Relaxed structures: RbKS

In RbKS, every K atom was replaced by Li, Na or Cs. Each began in the structure of RbKS, and the atoms and the lattice relaxed within its symmetry.

RbKS (F-43m), relaxed in LDA (ABINIT):
{"group": "F-43m", "cell": {"a": 7.371}, "sites": [["K", "4b", 0, 0, 0.5], ["Rb", "4a", 0, 0, 0], ["S", "4c", 0.25, 0.25, 0.25]]}

RbKS (F-43m), relaxed in r2SCAN (GPAW):
{"group": "F-43m", "cell": {"a": 7.59}, "sites": [["K", "4b", 0, 0, 0.5], ["Rb", "4a", 0, 0, 0], ["S", "4c", 0.25, 0.25, 0.25]]}

RbLiS (F-43m), unstable to distortion according to a learned potential, relaxed in PBEsol (Quantum ESPRESSO):
{"group": "F-43m", "cell": {"a": 7.013}, "sites": [["Li", "4b", 0, 0, 0.5], ["Rb", "4a", 0, 0, 0], ["S", "4c", 0.25, 0.25, 0.25]]}

RbLiS (F-43m), unstable to distortion according to a learned potential, relaxed in r2SCAN (GPAW):
{"group": "F-43m", "cell": {"a": 7.112}, "sites": [["Li", "4b", 0, 0, 0.5], ["Rb", "4a", 0, 0, 0], ["S", "4c", 0.25, 0.25, 0.25]]}

RbLiS (F-43m), unstable to distortion according to a learned potential, relaxed in LDA (SIESTA):
{"group": "F-43m", "cell": {"a": 6.913}, "sites": [["Li", "4b", 0, 0, 0.5], ["Rb", "4a", 0, 0, 0], ["S", "4c", 0.25, 0.25, 0.25]]}

RbNaS (F-43m), unstable to distortion according to a learned potential, relaxed in r2SCAN (GPAW):
{"group": "F-43m", "cell": {"a": 7.289}, "sites": [["Na", "4b", 0, 0, 0.5], ["Rb", "4a", 0, 0, 0], ["S", "4c", 0.25, 0.25, 0.25]]}

RbNaS (F-43m), unstable to distortion according to a learned potential, relaxed in LDA (SIESTA):
{"group": "F-43m", "cell": {"a": 7.087}, "sites": [["Na", "4b", 0, 0, 0.5], ["Rb", "4a", 0, 0, 0], ["S", "4c", 0.25, 0.25, 0.25]]}

RbCsS (F-43m), relaxed in PBEsol (Quantum ESPRESSO):
{"group": "F-43m", "cell": {"a": 7.852}, "sites": [["Cs", "4b", 0, 0, 0.5], ["Rb", "4a", 0, 0, 0], ["S", "4c", 0.25, 0.25, 0.25]]}
